Relaxed structures: Fe5Pt3Ni2

A uniaxial stress strained Fe5Pt3Ni2 along [100]. Positive strain is tensile. Indices refer to the conventional cell of the ordered crystal (P4/mmm). The atoms and the rest of the lattice relaxed, so that the only stress is the imposed one.

Fe5Pt3Ni2 (P4/mmm), spin-polarized, relaxed in PBEsol (GPAW):
{"group": "P4/mmm", "cell": {"a": 2.632, "c": 18.068}, "sites": [["Fe", "1a", 0, 0, 0], ["Fe", "2g", 0, 0, 0.2108], ["Fe", "2g", 0, 0, 0.3946], ["Ni", "2h", 0.5, 0.5, 0.3028], ["Pt", "1d", 0.5, 0.5, 0.5], ["Pt", "2h", 0.5, 0.5, 0.1054]]}

Fe5Pt3Ni2 (P4/mmm), -0.75% uniaxial strain along [100], spin-polarized, relaxed in PBEsol (GPAW):
{"group": "Pmmm", "cell": {"a": 2.612, "b": 2.631, "c": 18.146}, "sites": [["Fe", "1a", 0, 0, 0], ["Fe", "2q", 0, 0, 0.2107], ["Fe", "2q", 0, 0, 0.3946], ["Ni", "2t", 0.5, 0.5, 0.3028], ["Pt", "1h", 0.5, 0.5, 0.5], ["Pt", "2t", 0.5, 0.5, 0.1053]]}

Fe5Pt3Ni2 (P4/mmm), +0.75% uniaxial strain along [100], spin-polarized, relaxed in PBEsol (GPAW):
{"group": "Pmmm", "cell": {"a": 2.633, "b": 2.652, "c": 17.984}, "sites": [["Fe", "1a", 0, 0, 0], ["Fe", "2q", 0, 0, 0.2109], ["Fe", "2q", 0, 0, 0.3946], ["Ni", "2t", 0.5, 0.5, 0.3029], ["Pt", "1h", 0.5, 0.5, 0.5], ["Pt", "2t", 0.5, 0.5, 0.1054]]}

Fe5Pt3Ni2 (P4/mmm), +1.5% uniaxial strain along [100], spin-polarized, relaxed in PBEsol (GPAW):
{"group": "Pmmm", "cell": {"a": 2.635, "b": 2.671, "c": 17.902}, "sites": [["Fe", "1a", 0, 0, 0], ["Fe", "2q", 0, 0, 0.2109], ["Fe", "2q", 0, 0, 0.3946], ["Ni", "2t", 0.5, 0.5, 0.3029], ["Pt", "1h", 0.5, 0.5, 0.5], ["Pt", "2t", 0.5, 0.5, 0.1055]]}

Fe5Pt3Ni2 (P4/mmm), +1.5% uniaxial strain along [100], other dimensions held, spin-polarized, relaxed in PBEsol (GPAW):
{"group": "Pmmm", "cell": {"a": 2.632, "b": 2.671, "c": 18.068}, "sites": [["Fe", "1a", 0, 0, 0], ["Fe", "2q", 0, 0, 0.2107], ["Fe", "2q", 0, 0, 0.3947], ["Ni", "2t", 0.5, 0.5, 0.3028], ["Pt", "1h", 0.5, 0.5, 0.5], ["Pt", "2t", 0.5, 0.5, 0.1054]]}
